Relaxed structures: Al2Te2ClBr

In Al2Te2ClBr, every Al atom was replaced by Sc, Ga or In. Each began in the structure of Al2Te2ClBr, and the atoms and the lattice relaxed within its symmetry.

Al2Te2ClBr (Cm), relaxed in rVV10 (our DFT code):
{"group": "Cm", "cell": {"a": 15.106, "b": 4.104, "c": 6.221, "beta": 93.02}, "sites": [["Al", "2a", 0.01, 0, 0.0289], ["Al", "2a", 0.3391, 0, 0.106], ["Br", "2a", 0.1196, 0, 0.7858], ["Cl", "2a", 0.2378, 0, 0.3329], ["Te", "2a", 0.0036, 0.5, 0.3056], ["Te", "2a", 0.3458, 0.5, 0.8294]]}

Al2Te2ClBr (Cm), relaxed in r2SCAN+rVV10+SOC (our DFT code):
{"group": "Cm", "cell": {"a": 15.067, "b": 4.057, "c": 6.276, "beta": 92.35}, "sites": [["Al", "2a", 0.0089, 0, 0.0275], ["Al", "2a", 0.3403, 0, 0.1072], ["Br", "2a", 0.1183, 0, 0.7899], ["Cl", "2a", 0.2387, 0, 0.3292], ["Te", "2a", 0.0027, 0.5, 0.2984], ["Te", "2a", 0.3469, 0.5, 0.8364]]}

Sc2Te2ClBr (Cm), unstable to distortion according to a learned potential, relaxed in rVV10 (our DFT code):
{"group": "Cm", "cell": {"a": 14.054, "b": 4.437, "c": 6.556, "beta": 100.12}, "sites": [["Br", "2a", 0.1319, 0, 0.7911], ["Cl", "2a", 0.2171, 0, 0.3161], ["Sc", "2a", 0.0439, 0, 0.1141], ["Sc", "2a", 0.3098, 0, 0.0268], ["Te", "2a", 0.3659, 0.5, 0.8077], ["Te", "2a", 0.4871, 0, 0.3327]]}

Sc2Te2ClBr (Cm), unstable to distortion according to a learned potential, relaxed in r2SCAN+D3(BJ) (our DFT code):
{"group": "Cm", "cell": {"a": 13.949, "b": 4.44, "c": 6.601, "beta": 99.99}, "sites": [["Br", "2a", 0.1327, 0, 0.7958], ["Cl", "2a", 0.2164, 0, 0.3121], ["Sc", "2a", 0.0436, 0, 0.112], ["Sc", "2a", 0.3099, 0, 0.0284], ["Te", "2a", 0.3655, 0.5, 0.8157], ["Te", "2a", 0.4877, 0, 0.3246]]}

Sc2Te2ClBr (Cm), unstable to distortion according to a learned potential, relaxed in r2SCAN+rVV10+SOC (our DFT code):
{"group": "Cm", "cell": {"a": 13.955, "b": 4.433, "c": 6.591, "beta": 99.99}, "sites": [["Br", "2a", 0.1328, 0, 0.7952], ["Cl", "2a", 0.2163, 0, 0.3127], ["Sc", "2a", 0.0436, 0, 0.1119], ["Sc", "2a", 0.3099, 0, 0.0284], ["Te", "2a", 0.3657, 0.5, 0.8144], ["Te", "2a", 0.4875, 0, 0.3259]]}

Ga2Te2ClBr (Cm), relaxed in rVV10 (our DFT code):
{"group": "Cm", "cell": {"a": 15.093, "b": 4.143, "c": 6.187, "beta": 94.45}, "sites": [["Br", "2a", 0.3785, 0.5, 0.2201], ["Cl", "2a", 0.2649, 0.5, 0.6613], ["Ga", "2a", 0.1618, 0.5, 0.8959], ["Ga", "2a", 0.4885, 0.5, 0.9694], ["Te", "2a", 0.1568, 0, 0.1735], ["Te", "2a", 0.4937, 0, 0.6913]]}

Ga2Te2ClBr (Cm), relaxed in r2SCAN+D3(BJ) (our DFT code):
{"group": "Cm", "cell": {"a": 15.024, "b": 4.073, "c": 6.29, "beta": 93.4}, "sites": [["Br", "2a", 0.3802, 0.5, 0.2147], ["Cl", "2a", 0.2635, 0.5, 0.6665], ["Ga", "2a", 0.1609, 0.5, 0.893], ["Ga", "2a", 0.4893, 0.5, 0.9724], ["Te", "2a", 0.1548, 0, 0.1602], ["Te", "2a", 0.4955, 0, 0.7048]]}

Ga2Te2ClBr (Cm), relaxed in r2SCAN+rVV10+SOC (our DFT code):
{"group": "Cm", "cell": {"a": 14.998, "b": 4.069, "c": 6.246, "beta": 93.39}, "sites": [["Br", "2a", 0.1209, 0, 0.7857], ["Cl", "2a", 0.2354, 0, 0.3331], ["Ga", "2a", 0.011, 0, 0.0288], ["Ga", "2a", 0.3387, 0, 0.1059], ["Te", "2a", 0.004, 0.5, 0.2988], ["Te", "2a", 0.3457, 0.5, 0.8363]]}

In2Te2ClBr (Cm), relaxed in rVV10 (our DFT code):
{"group": "Cm", "cell": {"a": 15.035, "b": 4.444, "c": 6.3, "beta": 97.36}, "sites": [["Br", "2a", 0.3681, 0.5, 0.2162], ["Cl", "2a", 0.2786, 0.5, 0.6687], ["In", "2a", 0.1788, 0.5, 0.95], ["In", "2a", 0.4702, 0.5, 0.9134], ["Te", "2a", 0.0059, 0.5, 0.6515], ["Te", "2a", 0.1426, 0, 0.2117]]}

In2Te2ClBr (Cm), relaxed in r2SCAN+D3(BJ) (our DFT code):
{"group": "Cm", "cell": {"a": 14.753, "b": 4.388, "c": 6.435, "beta": 96.97}, "sites": [["Br", "2a", 0.1324, 0, 0.7918], ["Cl", "2a", 0.2197, 0, 0.3215], ["In", "2a", 0.0314, 0, 0.0862], ["In", "2a", 0.3203, 0, 0.051], ["Te", "2a", 0.3583, 0.5, 0.8041], ["Te", "2a", 0.4937, 0, 0.3338]]}

In2Te2ClBr (Cm), relaxed in r2SCAN+rVV10+SOC (our DFT code):
{"group": "Cm", "cell": {"a": 14.704, "b": 4.381, "c": 6.403, "beta": 97.1}, "sites": [["Br", "2a", 0.3672, 0.5, 0.209], ["Cl", "2a", 0.281, 0.5, 0.6781], ["In", "2a", 0.1805, 0.5, 0.9521], ["In", "2a", 0.4676, 0.5, 0.9103], ["Te", "2a", 0.0075, 0.5, 0.6628], ["Te", "2a", 0.1405, 0, 0.1991]]}

Ga2Te2ClBr (Cm), held on the lattice of Al2Te2ClBr, relaxed in HSE06+D3 (VASP):
{"group": "Cm", "cell": {"a": 15.343, "b": 4.063, "c": 6.55, "beta": 92.32}, "sites": [["Br", "2a", 0.1158, 0, 0.7847], ["Cl", "2a", 0.2405, 0, 0.3341], ["Ga", "2a", 0.009, 0, 0.0207], ["Ga", "2a", 0.3409, 0, 0.1138], ["Te", "2a", 0.0039, 0.5, 0.2794], ["Te", "2a", 0.3458, 0.5, 0.8558]]}

Ga2Te2ClBr (Cm), held on the lattice of Al2Te2ClBr, relaxed in rVV10 (our DFT code):
{"group": "Cm", "cell": {"a": 15.109, "b": 4.104, "c": 6.219, "beta": 93.02}, "sites": [["Br", "2a", 0.1235, 0, 0.7808], ["Cl", "2a", 0.2326, 0, 0.3363], ["Ga", "2a", 0.0119, 0, 0.031], ["Ga", "2a", 0.3381, 0, 0.1043], ["Te", "2a", 0.0035, 0.5, 0.3095], ["Te", "2a", 0.3461, 0.5, 0.8266]]}

Ga2Te2ClBr (Cm), held on the lattice of Al2Te2ClBr, relaxed in r2SCAN+D3(BJ) (our DFT code):
{"group": "Cm", "cell": {"a": 15.094, "b": 4.057, "c": 6.306, "beta": 92.29}, "sites": [["Br", "2a", 0.379, 0.5, 0.214], ["Cl", "2a", 0.2649, 0.5, 0.6677], ["Ga", "2a", 0.1608, 0.5, 0.8927], ["Ga", "2a", 0.4893, 0.5, 0.9725], ["Te", "2a", 0.1526, 0, 0.16], ["Te", "2a", 0.4977, 0, 0.7047]]}

Ga2Te2ClBr (Cm), held on the lattice of Al2Te2ClBr, relaxed in r2SCAN+rVV10+SOC (our DFT code):
{"group": "Cm", "cell": {"a": 15.068, "b": 4.057, "c": 6.277, "beta": 92.36}, "sites": [["Br", "2a", 0.3782, 0.5, 0.2137], ["Cl", "2a", 0.2657, 0.5, 0.668], ["Ga", "2a", 0.1611, 0.5, 0.8935], ["Ga", "2a", 0.489, 0.5, 0.9717], ["Te", "2a", 0.1524, 0, 0.1625], ["Te", "2a", 0.4979, 0, 0.7021]]}
